Computed properties of PbAl2B2O7 (R32)

PbAl2B2O7 was built from BaAl2B2O7 (R32) by replacing Ba by Pb.

r2SCAN: meta-GGA DFT (VASP), gave the structure
PBE0@PBE: hybrid DFT (GPAW), at the r2SCAN geometry
PBEsol: plane-wave DFT (VASP), relaxed for itself

Computing times, on virtual CPUs of a shared server
Method | k-points | One run
r2SCAN (VASP) | 6×6×6 | not given
r2SCAN (GPAW) | 6×6×6 | 18 min on 4 CPUs
PBEsol (VASP) | 6×6×6 | not given
r2SCAN+rVV10 (VASP) | 6×6×6 | not given
PBE0@PBE (GPAW) | 3×3×3 | 5 min on 4 CPUs
One run is the wall time to compute the 12-atom cell from scratch, at fixed geometry with those k-points, plus any analysis of its bands, orbitals and charges, which differs between methods.

The PBE0@PBE k-mesh misses a band edge, which was reached by a step of 0.11 eV along the r2SCAN bands. Spin-orbit coupling is left out of the properties listed below, though the crystal holds Pb.

The crystal is trigonal (R32). Its primitive cell in POSCAR format:
PbAl2B2O7
1.0
2.4663 -4.2717 0
4.9326 0 0
-2.4663 1.4239 8.0638
B O Al Pb
2 7 2 1
Direct
0.2646 0.2646 0.7937
0.7354 0.7354 0.2063
0.6704 0.492 0.1997
0.0373 0.6704 0.1997
0.492 0.0373 0.1997
0.5 0.5 0.5
0.3296 0.9627 0.8003
0.508 0.3296 0.8003
0.9627 0.508 0.8003
0.4306 0.4306 0.2917
0.5694 0.5694 0.7083
0 0 0

At 0 K, the machine-learned potential SevenNet-l3i5 finds no imaginary vibration in a supercell of 48 atoms.

Property | r2SCAN | PBE0@PBE | PBEsol
Band gap (eV) | 4.98 | 6.76 | 4.42
Formation energy (eV/atom) | −2.715 | n/a | −2.532
Volume per atom (Å³) | 14.16 | n/a | 14.17
Harmonic-mean electron mass (m_e) | 1.657 | n/a | 1.609
Harmonic-mean hole mass (m_e) | 3.15 | n/a | 2.99

In r2SCAN the gap is indirect; the valence edge is mainly O p.